Relaxed structures: LaCuO2

One point defect at a time was put into LaCuO2: O vacancy; Cu vacancy; La-on-Cu antisite. The perfect cell has 32 atoms. Its lattice was held, and the atoms relaxed.

A neutral O vacancy in LaCuO2 (R-3m), 32-atom cell, relaxed in PBE:
{"group": "R3m", "cell": {"a": 7.732, "c": 34.067}, "sites": [["Cu", "3a", 0, 0, 0.4999], ["Cu", "3a", 0, 0, 0.9922], ["Cu", "9b", 0.0049, 0.5024, 0.5011], ["Cu", "9b", 0.1674, 0.3348, 0.3331], ["La", "3a", 0, 0, 0.2502], ["La", "3a", 0, 0, 0.7512], ["La", "9b", 0.0036, 0.5018, 0.7488], ["La", "9b", 0.0054, 0.5027, 0.2509], ["O", "3a", 0, 0, 0.0516], ["O", "3a", 0, 0, 0.4467], ["O", "3a", 0, 0, 0.5538], ["O", "9b", 0.0005, 0.5003, 0.9463], ["O", "9b", 0.0092, 0.5046, 0.5548], ["O", "9b", 0.1675, 0.335, 0.7811], ["O", "9b", 0.1683, 0.3367, 0.3864]]}

A neutral Cu vacancy in LaCuO2 (R-3m), 32-atom cell, spin-polarized, relaxed in PBE:
{"group": "R-3m", "cell": {"a": 7.732, "c": 34.067}, "sites": [["Cu", "3b", 0, 0, 0.5], ["Cu", "9d", 0, 0.5, 0.5], ["Cu", "9e", 0, 0.5, 0], ["La", "6c", 0, 0, 0.2504], ["La", "18h", 0.007, 0.5035, 0.7494], ["O", "6c", 0, 0, 0.0596], ["O", "6c", 0, 0, 0.4473], ["O", "18h", 0.0002, 0.5001, 0.9472], ["O", "18h", 0.008, 0.504, 0.4472]]}

A neutral La-on-Cu antisite in LaCuO2 (R-3m), 32-atom cell, spin-polarized, relaxed in PBE:
{"group": "R-3m", "cell": {"a": 7.732, "c": 34.067}, "sites": [["Cu", "3b", 0, 0, 0.5], ["Cu", "9d", 0, 0.5, 0.5], ["Cu", "9e", 0, 0.5, 0], ["La", "3a", 0, 0, 0], ["La", "6c", 0, 0, 0.254], ["La", "18h", 0.0054, 0.5027, 0.2455], ["O", "6c", 0, 0, 0.0631], ["O", "6c", 0, 0, 0.448], ["O", "18h", 0.011, 0.5055, 0.054], ["O", "18h", 0.0139, 0.5069, 0.4471]]}
